Relaxed structures: W3MoSSe7

One point defect at a time was put into W3MoSSe7: Se vacancy (site 5 of 7); Se-on-W antisite (site 2 of 3). The perfect cell has 36 atoms. Its lattice was held, and the atoms relaxed.

A neutral Se vacancy (site 5 of 7) in W3MoSSe7 (P3m1), 36-atom cell, relaxed in PBE+D3(BJ) (VASP):
{"group": "P31m", "cell": {"a": 5.652, "c": 25.385}, "sites": [["Mo", "3c", 0, 0.6693, 0.6263], ["S", "1a", 0, 0, 0.0605], ["S", "2b", "1/3", "2/3", 0.0605], ["Se", "1a", 0, 0, 0.1876], ["Se", "1a", 0, 0, 0.5613], ["Se", "2b", "1/3", "2/3", 0.1876], ["Se", "2b", "1/3", "2/3", 0.5605], ["Se", "2b", "1/3", "2/3", 0.6927], ["Se", "3c", 0, 0.6665, 0.9436], ["Se", "3c", 0, 0.6666, 0.3071], ["Se", "3c", 0, 0.6669, 0.4405], ["Se", "3c", 0, 0.6672, 0.8102], ["W", "1a", 0, 0, 0.3737], ["W", "1a", 0, 0, 0.8769], ["W", "2b", "1/3", "2/3", 0.3738], ["W", "2b", "1/3", "2/3", 0.8768], ["W", "3c", 0, 0.6667, 0.1205]]}

A neutral Se-on-W antisite (site 2 of 3) in W3MoSSe7 (P3m1), 36-atom cell, spin-polarized, relaxed in PBE+D3(BJ) (VASP):
36
Lattice="4.8948 -2.826 0 4.8948 2.826 0 0 0 25.3851" pbc="T T T"
S 4.808 -2.654 1.471
S 6.624 -0.147 1.471
S 3.185 -0.036 1.528
W 3.202 -1.843 3.036
W 1.629 0.882 3.036
Se 5.404 1.245 3.067
Se 4.822 -2.685 4.804
Se 6.604 -0.12 4.804
Se 3.174 -0.042 4.805
Se 6.496 -1.893 7.803
Se 4.864 0.934 7.798
Se 8.127 0.934 7.803
W 3.233 -0.008 9.493
W 6.495 -0.008 9.495
W 9.759 -0.009 9.495
Se 6.496 -1.893 11.189
Se 4.864 0.933 11.189
Se 8.128 0.934 11.189
Se 3.24 -0.004 14.217
Se 6.503 -0.004 14.217
Se 9.766 -0.004 14.217
Mo 6.503 -1.888 15.898
Mo 4.872 0.938 15.898
Mo 8.135 0.938 15.898
Se 3.24 -0.004 17.579
Se 6.503 -0.004 17.579
Se 9.766 -0.004 17.579
Se 6.506 -1.886 20.606
Se 4.875 0.94 20.605
Se 8.138 0.939 20.606
W 3.244 -0.002 22.299
W 6.506 -0.002 22.301
W 9.769 -0.003 22.301
Se 6.509 -1.889 23.99
Se 4.874 0.939 23.996
Se 8.137 0.943 23.99
